Computed properties of WPt12 (Im-3)

The starting structure is a calculated one from the Open Quantum Materials Database.

Method
We optimised the atoms and lattice with plane-wave r2SCAN in our DFT code, keeping the symmetry. We then ran the hybrid HSE06 (our DFT code) on the result. For comparison we relaxed it with PBEsol (our DFT code) and the machine-learned potential MACE-MPA-0.

Computing times, on virtual CPUs of a shared AMD EPYC server
Method | k-points | One run
r2SCAN (our DFT code) | 6×6×6 | 58 s on 1 CPU
r2SCAN (VASP) | 6×6×6 | not given
PBEsol (our DFT code) | 6×6×6 | 36 s on 1 CPU
r2SCAN+D3(BJ) (our DFT code) | 6×6×6 | 41 s on 2 CPUs
HSE06 (our DFT code) | 6×6×6 | 46 s on 12 CPUs
MACE-MPA-0 | n/a | under 1 s on 1 CPU
One run is the wall time to compute the 13-atom cell from scratch, at fixed geometry with those k-points, plus any analysis of its bands, orbitals and charges, which differs between methods.

HSE06 tends to make a metal's bands too wide and its moments too large, so a GGA is often nearer to measurement. The density of states is a broadened average over interpolated bands, and can be 20% or more from the value at the Fermi level itself.

Structure
The crystal is cubic (Im-3). Its primitive cell in POSCAR format:
WPt12
1.0
-3.7184 3.7184 3.7184
3.7184 -3.7184 3.7184
3.7184 3.7184 -3.7184
W Pt
1 12
Direct
0 0 0
0.1852 0.6931 0.8783
0.8148 0.3069 0.1217
0.8148 0.6931 0.5079
0.1852 0.3069 0.4921
0.3069 0.1217 0.8148
0.6931 0.8783 0.1852
0.3069 0.4921 0.1852
0.6931 0.5079 0.8148
0.4921 0.1852 0.3069
0.5079 0.8148 0.6931
0.1217 0.8148 0.3069
0.8783 0.1852 0.6931

Properties
Property | Method and value
Formation energy (eV/atom) | r2SCAN gives −0.074, PBEsol gives −0.057, MACE-MPA-0 gives −0.109
Volume per atom (Å³) | r2SCAN gives 15.82, PBEsol gives 15.56, MACE-MPA-0 gives 16.24
Bulk modulus (GPa) | PBEsol gives 265, MACE-MPA-0 gives 207
Density of states within 0.4 eV of E_F (states/eV per atom) | r2SCAN gives 1.02, HSE06 gives 0.76, PBEsol gives 1.07
Shear modulus (GPa) | PBEsol gives 72, MACE-MPA-0 gives 59
Debye temperature from elasticity (K) | PBEsol gives 251, MACE-MPA-0 gives 229

It has no band gap in r2SCAN, and the states at the Fermi level are mainly Pt d. It has none in HSE06 either.

Stability
At 0 K, PBEsol finds no imaginary vibration at the zone centre.